Relaxed structures: Sr2Cu4GeP3

In Sr2Cu4GeP3, one P atom in 12 (4-fold site) was replaced by As or Sb. All runs used one cell of 40 atoms, in which the atoms and the lattice relaxed.

Sr2Cu4GeP3 (P-4m2), relaxed in r2SCAN:
{"group": "P-4m2", "cell": {"a": 4.136, "c": 9.986}, "sites": [["Cu", "1a", 0, 0, 0], ["Cu", "1b", 0.5, 0.5, 0], ["Cu", "2g", 0, 0.5, 0.6335], ["Ge", "1c", 0.5, 0.5, 0.5], ["P", "1d", 0, 0, 0.5], ["P", "2g", 0, 0.5, 0.8709], ["Sr", "2g", 0, 0.5, 0.2414]]}

Sr2Cu4GeP3 (P-4m2), relaxed in PBEsol:
{"group": "P-4m2", "cell": {"a": 4.092, "c": 9.901}, "sites": [["Cu", "1a", 0, 0, 0], ["Cu", "1b", 0.5, 0.5, 0], ["Cu", "2g", 0, 0.5, 0.635], ["Ge", "1c", 0.5, 0.5, 0.5], ["P", "1d", 0, 0, 0.5], ["P", "2g", 0, 0.5, 0.8713], ["Sr", "2g", 0, 0.5, 0.2416]]}

Sr2Cu4GeP3 (P-4m2), relaxed in r2SCAN+D3(BJ)-ATM:
{"group": "P-4m2", "cell": {"a": 4.114, "c": 9.947}, "sites": [["Cu", "1a", 0, 0, 0], ["Cu", "1b", 0.5, 0.5, 0], ["Cu", "2g", 0, 0.5, 0.634], ["Ge", "1c", 0.5, 0.5, 0.5], ["P", "1d", 0, 0, 0.5], ["P", "2g", 0, 0.5, 0.8708], ["Sr", "2g", 0, 0.5, 0.2416]]}

Sr2Cu4GeP3 (P-4m2), relaxed in HISS:
{"group": "P-4m2", "cell": {"a": 4.102, "c": 10.217}, "sites": [["Cu", "1a", 0, 0, 0], ["Cu", "1b", 0.5, 0.5, 0], ["Cu", "2g", 0, 0.5, 0.6387], ["Ge", "1c", 0.5, 0.5, 0.5], ["P", "1d", 0, 0, 0.5], ["P", "2g", 0, 0.5, 0.8698], ["Sr", "2g", 0, 0.5, 0.2369]]}

Sr2Cu4GeP3 (P-4m2), relaxed in HSE06:
{"group": "P-4m2", "cell": {"a": 4.117, "c": 10.216}, "sites": [["Cu", "1a", 0, 0, 0], ["Cu", "1b", 0.5, 0.5, 0], ["Cu", "2g", 0, 0.5, 0.638], ["Ge", "1c", 0.5, 0.5, 0.5], ["P", "1d", 0, 0, 0.5], ["P", "2g", 0, 0.5, 0.87], ["Sr", "2g", 0, 0.5, 0.2378]]}

As substituting for P (4-fold site) in Sr2Cu4GeP3 (P-4m2), 1 in 12, relaxed in r2SCAN:
{"group": "I-4m2", "cell": {"a": 8.29, "c": 20.014}, "sites": [["As", "2a", 0, 0, 0], ["Cu", "2c", 0, 0.5, 0.25], ["Cu", "2d", 0, 0.5, 0.75], ["Cu", "4e", 0, 0, 0.2496], ["Cu", "8h", 0.2498, 0.2502, 0.75], ["Cu", "8i", 0, 0.2505, 0.5669], ["Cu", "8i", 0, 0.2593, 0.0682], ["Ge", "8g", 0.2492, 0.2492, 0.5], ["P", "2b", 0, 0, 0.5], ["P", "4f", 0, 0.5, 0.5002], ["P", "8i", 0, 0.2502, 0.6856], ["P", "8i", 0, 0.2507, 0.1858], ["Sr", "8i", 0, 0.2482, 0.37], ["Sr", "8i", 0, 0.2501, 0.8703]]}

As substituting for P (4-fold site) in Sr2Cu4GeP3 (P-4m2), 1 in 12, relaxed in PBEsol:
{"group": "I-4m2", "cell": {"a": 8.2, "c": 19.851}, "sites": [["As", "2a", 0, 0, 0], ["Cu", "2c", 0, 0.5, 0.25], ["Cu", "2d", 0, 0.5, 0.75], ["Cu", "4e", 0, 0, 0.2497], ["Cu", "8h", 0.2498, 0.2502, 0.75], ["Cu", "8i", 0, 0.2504, 0.5677], ["Cu", "8i", 0, 0.2592, 0.0688], ["Ge", "8g", 0.2491, 0.2491, 0.5], ["P", "2b", 0, 0, 0.5], ["P", "4f", 0, 0.5, 0.5004], ["P", "8i", 0, 0.2502, 0.6858], ["P", "8i", 0, 0.2507, 0.186], ["Sr", "8i", 0, 0.2482, 0.3701], ["Sr", "8i", 0, 0.2501, 0.8704]]}

As substituting for P (4-fold site) in Sr2Cu4GeP3 (P-4m2), 1 in 12, relaxed in r2SCAN+D3(BJ)-ATM:
{"group": "I-4m2", "cell": {"a": 8.244, "c": 19.937}, "sites": [["As", "2a", 0, 0, 0], ["Cu", "2c", 0, 0.5, 0.25], ["Cu", "2d", 0, 0.5, 0.75], ["Cu", "4e", 0, 0, 0.2497], ["Cu", "8h", 0.2498, 0.2502, 0.75], ["Cu", "8i", 0, 0.2504, 0.5672], ["Cu", "8i", 0, 0.2592, 0.0684], ["Ge", "8g", 0.2492, 0.2492, 0.5], ["P", "2b", 0, 0, 0.5], ["P", "4f", 0, 0.5, 0.5002], ["P", "8i", 0, 0.2502, 0.6856], ["P", "8i", 0, 0.2507, 0.1857], ["Sr", "8i", 0, 0.2482, 0.3701], ["Sr", "8i", 0, 0.2501, 0.8704]]}

As substituting for P (4-fold site) in Sr2Cu4GeP3 (P-4m2), 1 in 12, relaxed in HISS:
{"group": "I-4m2", "cell": {"a": 8.221, "c": 20.479}, "sites": [["As", "2a", 0, 0, 0], ["Cu", "2c", 0, 0.5, 0.25], ["Cu", "2d", 0, 0.5, 0.75], ["Cu", "4e", 0, 0, 0.2497], ["Cu", "8h", 0.2498, 0.2502, 0.75], ["Cu", "8i", 0, 0.2505, 0.5696], ["Cu", "8i", 0, 0.2592, 0.0706], ["Ge", "8g", 0.2487, 0.2487, 0.5], ["P", "2b", 0, 0, 0.5], ["P", "4f", 0, 0.5, 0.5001], ["P", "8i", 0, 0.2503, 0.685], ["P", "8i", 0, 0.2506, 0.1852], ["Sr", "8i", 0, 0.2482, 0.3676], ["Sr", "8i", 0, 0.2498, 0.8681]]}

As substituting for P (4-fold site) in Sr2Cu4GeP3 (P-4m2), 1 in 12, relaxed in HSE06:
{"group": "I-4m2", "cell": {"a": 8.255, "c": 20.469}, "sites": [["As", "2a", 0, 0, 0], ["Cu", "2c", 0, 0.5, 0.25], ["Cu", "2d", 0, 0.5, 0.75], ["Cu", "4e", 0, 0, 0.2497], ["Cu", "8h", 0.2498, 0.2502, 0.75], ["Cu", "8i", 0, 0.2505, 0.5691], ["Cu", "8i", 0, 0.2591, 0.0702], ["Ge", "8g", 0.2488, 0.2488, 0.5], ["P", "2b", 0, 0, 0.5], ["P", "4f", 0, 0.5, 0.5002], ["P", "8i", 0, 0.2503, 0.6852], ["P", "8i", 0, 0.2506, 0.1854], ["Sr", "8i", 0, 0.2482, 0.3681], ["Sr", "8i", 0, 0.2499, 0.8686]]}

Sb substituting for P (4-fold site) in Sr2Cu4GeP3 (P-4m2), 1 in 12, relaxed in r2SCAN:
{"group": "I-4m2", "cell": {"a": 8.319, "c": 20.131}, "sites": [["Cu", "2c", 0, 0.5, 0.25], ["Cu", "2d", 0, 0.5, 0.75], ["Cu", "4e", 0, 0, 0.2492], ["Cu", "8h", 0.2492, 0.2508, 0.25], ["Cu", "8i", 0, 0.2509, 0.5677], ["Cu", "8i", 0, 0.2679, 0.07], ["Ge", "8g", 0.2461, 0.2461, 0.5], ["P", "2b", 0, 0, 0.5], ["P", "4f", 0, 0.5, 0.5002], ["P", "8i", 0, 0.25, 0.6861], ["P", "8i", 0, 0.2517, 0.1862], ["Sb", "2a", 0, 0, 0], ["Sr", "8i", 0, 0.2462, 0.369], ["Sr", "8i", 0, 0.2524, 0.8684]]}

Sb substituting for P (4-fold site) in Sr2Cu4GeP3 (P-4m2), 1 in 12, relaxed in PBEsol:
{"group": "I-4m2", "cell": {"a": 8.226, "c": 19.979}, "sites": [["Cu", "2c", 0, 0.5, 0.25], ["Cu", "2d", 0, 0.5, 0.75], ["Cu", "4e", 0, 0, 0.2491], ["Cu", "8h", 0.2497, 0.2503, 0.25], ["Cu", "8i", 0, 0.2505, 0.5688], ["Cu", "8i", 0, 0.2683, 0.0706], ["Ge", "8g", 0.2455, 0.2455, 0.5], ["P", "2b", 0, 0, 0.5], ["P", "4f", 0, 0.5, 0.5006], ["P", "8i", 0, 0.2499, 0.6863], ["P", "8i", 0, 0.2516, 0.1864], ["Sb", "2a", 0, 0, 0], ["Sr", "8i", 0, 0.2463, 0.3689], ["Sr", "8i", 0, 0.2522, 0.8687]]}

Sb substituting for P (4-fold site) in Sr2Cu4GeP3 (P-4m2), 1 in 12, relaxed in r2SCAN+D3(BJ)-ATM:
{"group": "I-4m2", "cell": {"a": 8.273, "c": 20.048}, "sites": [["Cu", "2c", 0, 0.5, 0.25], ["Cu", "2d", 0, 0.5, 0.75], ["Cu", "4e", 0, 0, 0.2492], ["Cu", "8h", 0.2493, 0.2507, 0.25], ["Cu", "8i", 0, 0.251, 0.568], ["Cu", "8i", 0, 0.2678, 0.0701], ["Ge", "8g", 0.2461, 0.2461, 0.5], ["P", "2b", 0, 0, 0.5], ["P", "4f", 0, 0.5, 0.5003], ["P", "8i", 0, 0.25, 0.686], ["P", "8i", 0, 0.2516, 0.1861], ["Sb", "2a", 0, 0, 0], ["Sr", "8i", 0, 0.2462, 0.3691], ["Sr", "8i", 0, 0.2523, 0.8686]]}

Sb substituting for P (4-fold site) in Sr2Cu4GeP3 (P-4m2), 1 in 12, relaxed in HISS:
{"group": "I-4m2", "cell": {"a": 8.256, "c": 20.576}, "sites": [["Cu", "2c", 0, 0.5, 0.25], ["Cu", "2d", 0, 0.5, 0.75], ["Cu", "4e", 0, 0, 0.2493], ["Cu", "8h", 0.2495, 0.2505, 0.25], ["Cu", "8i", 0, 0.2517, 0.5702], ["Cu", "8i", 0, 0.2679, 0.0721], ["Ge", "8g", 0.245, 0.245, 0.5], ["P", "2b", 0, 0, 0.5], ["P", "4f", 0, 0.5, 0.0002], ["P", "8i", 0, 0.2502, 0.6854], ["P", "8i", 0, 0.2516, 0.1856], ["Sb", "2a", 0, 0, 0], ["Sr", "8i", 0, 0.2462, 0.3665], ["Sr", "8i", 0, 0.2513, 0.8664]]}

Sb substituting for P (4-fold site) in Sr2Cu4GeP3 (P-4m2), 1 in 12, relaxed in HSE06:
{"group": "I-4m2", "cell": {"a": 8.287, "c": 20.573}, "sites": [["Cu", "2c", 0, 0.5, 0.25], ["Cu", "2d", 0, 0.5, 0.75], ["Cu", "4e", 0, 0, 0.2493], ["Cu", "8h", 0.2495, 0.2505, 0.25], ["Cu", "8i", 0, 0.2516, 0.57], ["Cu", "8i", 0, 0.268, 0.0718], ["Ge", "8g", 0.245, 0.245, 0.5], ["P", "2b", 0, 0, 0.5], ["P", "4f", 0, 0.5, 0], ["P", "8i", 0, 0.2502, 0.6856], ["P", "8i", 0, 0.2516, 0.1857], ["Sb", "2a", 0, 0, 0], ["Sr", "8i", 0, 0.2461, 0.367], ["Sr", "8i", 0, 0.2514, 0.8669]]}
